Relaxed structures: Cr2Co3Sn2

Biaxial strain was applied to Cr2Co3Sn2 in the (0001) plane. Positive strain is tensile. The atoms and the rest of the lattice relaxed, so that the only stress is the imposed one.

Cr2Co3Sn2 (R3m), -1% biaxial strain in the (0001) plane, spin-polarized, relaxed in PBEsol (VASP):
{"group": "R3m", "cell": {"a": 4.085, "c": 20.046}, "sites": [["Co", "3a", 0, 0, 0.1282], ["Co", "3a", 0, 0, 0.6164], ["Co", "3a", 0, 0, 0.8715], ["Cr", "3a", 0, 0, 0.0006], ["Cr", "3a", 0, 0, 0.4928], ["Sn", "3a", 0, 0, 0.2556], ["Sn", "3a", 0, 0, 0.742]]}

Cr2Co3Sn2 (R3m), +1% biaxial strain in the (0001) plane, spin-polarized, relaxed in PBEsol (VASP):
{"group": "R3m", "cell": {"a": 4.167, "c": 19.723}, "sites": [["Co", "3a", 0, 0, 0.1276], ["Co", "3a", 0, 0, 0.3855], ["Co", "3a", 0, 0, 0.8724], ["Cr", "3a", 0, 0, 0.5075], ["Cr", "3a", 0, 0, 0.999], ["Sn", "3a", 0, 0, 0.2577], ["Sn", "3a", 0, 0, 0.743]]}

Cr2Co3Sn2 (R3m), +2% biaxial strain in the (0001) plane, spin-polarized, relaxed in PBEsol (VASP):
{"group": "R3m", "cell": {"a": 4.209, "c": 19.584}, "sites": [["Co", "3a", 0, 0, 0.1272], ["Co", "3a", 0, 0, 0.3862], ["Co", "3a", 0, 0, 0.8729], ["Cr", "3a", 0, 0, 0.5078], ["Cr", "3a", 0, 0, 0.9987], ["Sn", "3a", 0, 0, 0.2576], ["Sn", "3a", 0, 0, 0.7425]]}

Cr2Co3Sn2 (R3m), +2% biaxial strain in the (0001) plane, other dimensions held, spin-polarized, relaxed in PBEsol (VASP):
{"group": "R3m", "cell": {"a": 4.209, "c": 19.876}, "sites": [["Co", "3a", 0, 0, 0.1276], ["Co", "3a", 0, 0, 0.3856], ["Co", "3a", 0, 0, 0.8725], ["Cr", "3a", 0, 0, 0.5069], ["Cr", "3a", 0, 0, 0.9991], ["Sn", "3a", 0, 0, 0.2575], ["Sn", "3a", 0, 0, 0.7436]]}
